Crystal record: La3Y2LuSb3P3 (Cm)

This crystal was derived from LaYSbBi (R3m) by replacing 33.3% of the Y by Lu in an ordered pattern, then replacing Bi by P.

How was it computed?
We optimised the atoms and lattice with plane-wave r2SCAN, keeping the symmetry. For comparison we relaxed it with PBEsol and the machine-learned potential MACE-MPA-0.

Computing times, on virtual CPUs of a shared AMD EPYC server
Method | k-points | One run
r2SCAN | 5×5×5 | 2.8 min on 1 CPU
PBEsol | 5×5×5 | 1.8 min on 1 CPU
r2SCAN+rVV10 | 5×5×5 | 64 s on 2 CPUs
HSE06 | 5×5×5 | 98 s on 8 CPUs
MACE-MPA-0 | n/a | under 1 s on 1 CPU
One run is the wall time to compute the 12-atom cell from scratch, at fixed geometry with those k-points, plus any analysis of its bands, orbitals and charges, which differs between methods.

The formation energy's elemental references include orthorhombic P. The density of states is a broadened average over interpolated bands, and can be 20% or more from the value at the Fermi level itself.

Where are the atoms?
The crystal is monoclinic (Cm). Its primitive cell in extended XYZ format, in Å:
12
Lattice="2.1489 -1.2407 -7.1014 -0.0001 -7.4443 0 -6.4468 3.7221 -0.0001" pbc="T T T"
Lu 0.002 -2.482 -3.673
Y -4.297 -2.477 -3.648
Y -2.152 1.237 -3.648
Sb -0.001 -4.935 -1.853
Sb -4.322 2.468 -1.853
Sb -2.123 -1.256 -1.849
La -4.295 -4.952 -6.899
La -2.144 -1.244 -6.9
La -0.008 -4.971 -6.899
P -2.125 -3.708 -5.185
P 0 -0.028 -5.185
P -4.322 0.014 -5.191

What does the calculation predict?
Property | r2SCAN | PBEsol | MACE-MPA-0
Formation energy (eV/atom) | −1.592 | −1.366 | −1.357
Volume per atom (Å³) | 28.40 | 27.13 | 28.28
Bulk modulus (GPa) | n/a | 72 | 65
Density of states within 0.4 eV of E_F (states/eV per atom) | 0.14 | 0.23 | n/a
Shear modulus (GPa) | n/a | 39 | 40
Debye temperature from elasticity (K) | n/a | 277 | 279
Highest phonon at Γ (cm⁻¹) | 244 | 250 | 231

It has no band gap in r2SCAN. It has none in HSE06 either.

What is known of its stability?
At 0 K, r2SCAN finds no imaginary vibration at the zone centre.